Relaxed structures: MnRuBr6

Biaxial strain was applied to MnRuBr6 in the (010) plane. Positive strain is tensile. Indices refer to the conventional cell of the ordered crystal (C2/m). The atoms and the rest of the lattice relaxed, so that the only stress is the imposed one.

MnRuBr6 (C2/m), -0.8% biaxial strain in the (010) plane, spin-polarized, relaxed in r2SCAN+rVV10 (VASP):
{"group": "C2/m", "cell": {"a": 6.381, "b": 11.278, "c": 6.358, "beta": 110.0}, "sites": [["Br", "4i", 0.2363, 0.5, 0.2678], ["Br", "8j", 0.2423, 0.343, 0.7462], ["Mn", "2a", 0, 0, 0], ["Ru", "2d", 0, 0.5, 0.5]]}

MnRuBr6 (C2/m), -0.8% biaxial strain in the (010) plane, spin-polarized, relaxed in rev-vdW-DF2 (VASP):
{"group": "C2/m", "cell": {"a": 6.319, "b": 11.141, "c": 6.316, "beta": 111.34}, "sites": [["Br", "4i", 0.2351, 0.5, 0.2619], ["Br", "8j", 0.2465, 0.1577, 0.2486], ["Mn", "2a", 0, 0, 0], ["Ru", "2d", 0, 0.5, 0.5]]}

MnRuBr6 (C2/m), -1.6% biaxial strain in the (010) plane, spin-polarized, relaxed in r2SCAN+rVV10 (VASP):
{"group": "C2/m", "cell": {"a": 6.33, "b": 11.338, "c": 6.306, "beta": 110.0}, "sites": [["Br", "4i", 0.2377, 0.5, 0.2662], ["Br", "8j", 0.2425, 0.343, 0.7463], ["Mn", "2a", 0, 0, 0], ["Ru", "2d", 0, 0.5, 0.5]]}

MnRuBr6 (C2/m), -1.6% biaxial strain in the (010) plane, spin-polarized, relaxed in rev-vdW-DF2 (VASP):
{"group": "C2/m", "cell": {"a": 6.268, "b": 11.208, "c": 6.265, "beta": 111.34}, "sites": [["Br", "4i", 0.2368, 0.5, 0.2608], ["Br", "8j", 0.2468, 0.1578, 0.2486], ["Mn", "2a", 0, 0, 0], ["Ru", "2d", 0, 0.5, 0.5]]}

MnRuBr6 (C2/m), -2.4% biaxial strain in the (010) plane, spin-polarized, relaxed in r2SCAN+rVV10 (VASP):
{"group": "C2/m", "cell": {"a": 6.278, "b": 11.4, "c": 6.255, "beta": 110.0}, "sites": [["Br", "4i", 0.239, 0.5, 0.2641], ["Br", "8j", 0.2424, 0.3431, 0.7468], ["Mn", "2a", 0, 0, 0], ["Ru", "2d", 0, 0.5, 0.5]]}

MnRuBr6 (C2/m), -2.4% biaxial strain in the (010) plane, spin-polarized, relaxed in rev-vdW-DF2 (VASP):
{"group": "C2/m", "cell": {"a": 6.217, "b": 11.279, "c": 6.214, "beta": 111.34}, "sites": [["Br", "4i", 0.2377, 0.5, 0.2589], ["Br", "8j", 0.247, 0.1579, 0.2489], ["Mn", "2a", 0, 0, 0], ["Ru", "2d", 0, 0.5, 0.5]]}

MnRuBr6 (C2/m), -2.4% biaxial strain in the (010) plane, other dimensions held, spin-polarized, relaxed in r2SCAN+rVV10 (VASP):
{"group": "C2/m", "cell": {"a": 6.278, "b": 11.221, "c": 6.255, "beta": 110.0}, "sites": [["Br", "4i", 0.2395, 0.5, 0.265], ["Br", "8j", 0.2426, 0.341, 0.7469], ["Mn", "2a", 0, 0, 0], ["Ru", "2d", 0, 0.5, 0.5]]}

MnRuBr6 (C2/m), -2.4% biaxial strain in the (010) plane, other dimensions held, spin-polarized, relaxed in rev-vdW-DF2 (VASP):
{"group": "C2/m", "cell": {"a": 6.217, "b": 11.079, "c": 6.214, "beta": 111.34}, "sites": [["Br", "4i", 0.2374, 0.5, 0.2586], ["Br", "8j", 0.2461, 0.1601, 0.2488], ["Mn", "2a", 0, 0, 0], ["Ru", "2d", 0, 0.5, 0.5]]}
